Relaxed structures: Ge3Si

Biaxial strain was applied to Ge3Si in the (0001) plane. Positive strain is tensile. The atoms and the rest of the lattice relaxed, so that the only stress is the imposed one.

Ge3Si (P63mc), -0.8% biaxial strain in the (0001) plane, relaxed in PBEsol (GPAW):
{"group": "P6_3mc", "cell": {"a": 3.935, "c": 13.036}, "sites": [["Ge", "2a", 0, 0, 0.4093], ["Ge", "2b", "1/3", "2/3", 0.1539], ["Ge", "2b", "1/3", "2/3", 0.3436], ["Si", "2a", 0, 0, 0.0932]]}

Ge3Si (P63mc), -1.6% biaxial strain in the (0001) plane, relaxed in PBEsol (GPAW):
{"group": "P6_3mc", "cell": {"a": 3.903, "c": 13.075}, "sites": [["Ge", "2a", 0, 0, 0.4097], ["Ge", "2b", "1/3", "2/3", 0.1544], ["Ge", "2b", "1/3", "2/3", 0.3431], ["Si", "2a", 0, 0, 0.0928]]}

Ge3Si (P63mc), -2.4% biaxial strain in the (0001) plane, relaxed in PBEsol (GPAW):
{"group": "P6_3mc", "cell": {"a": 3.871, "c": 13.117}, "sites": [["Ge", "2a", 0, 0, 0.4101], ["Ge", "2b", "1/3", "2/3", 0.1548], ["Ge", "2b", "1/3", "2/3", 0.3427], ["Si", "2a", 0, 0, 0.0925]]}

Ge3Si (P63mc), -2.4% biaxial strain in the (0001) plane, other dimensions held, relaxed in PBEsol (GPAW):
{"group": "P6_3mc", "cell": {"a": 3.871, "c": 12.998}, "sites": [["Ge", "2a", 0, 0, 0.4098], ["Ge", "2b", "1/3", "2/3", 0.1545], ["Ge", "2b", "1/3", "2/3", 0.3429], ["Si", "2a", 0, 0, 0.0928]]}
